Crystal record: Ga3AlPSb3 (P3m1)

This crystal was derived from Ga3AlAsSb3 (P3m1; itself made from GaSb by substitution) by replacing As by P.

How was it computed?
The geometry is from PBE (VASP, 520 eV cutoff) under symmetry constraints. Values from the machine-learned potential SevenNet-l3i5 follow a separate relaxation.

Computing times, on virtual CPUs of a shared server
Method | k-points | One run
PBE (VASP) | 11×11×3 | not given
r2SCAN (GPAW) | 11×11×3 | 4.5 min on 8 CPUs
SevenNet-l3i5 | n/a | under 1 s on 1 CPU
One run is the wall time to compute the 8-atom cell from scratch, at fixed geometry with those k-points, plus any analysis of its bands, orbitals and charges, which differs between methods.

The density of states is a broadened average over interpolated bands, and can be 20% or more from the value at the Fermi level itself. The formation energy's elemental references include orthorhombic P.

Where are the atoms?
The crystal is trigonal (P3m1). Its primitive cell in POSCAR format:
Ga3AlPSb3
1.0
2.1338 0 3.6959
-4.2677 0 0
0 -14.0792 0
Al Ga P Sb
1 3 1 3
Direct
0.3333 0.6667 0.4955
0.6667 0.3333 0.2348
0.3333 0.6667 0.0159
0.6667 0.3333 0.7562
0.3333 0.6667 0.1865
0.6667 0.3333 0.4269
0.6667 0.3333 0.9465
0.3333 0.6667 0.6874

What is known of its stability?
At 0 K, SevenNet-l3i5 finds no imaginary vibration in a supercell of 32 atoms.

What does the calculation predict?
Method | Formation energy (eV/atom) | Volume per atom (Å³) | Bulk modulus (GPa) | Density of states at E_F (states/eV per atom)
PBE | −0.157 | 27.76 | n/a | 0.06
SevenNet-l3i5 | −0.161 | 27.33 | 44 | n/a

It has no band gap in PBE.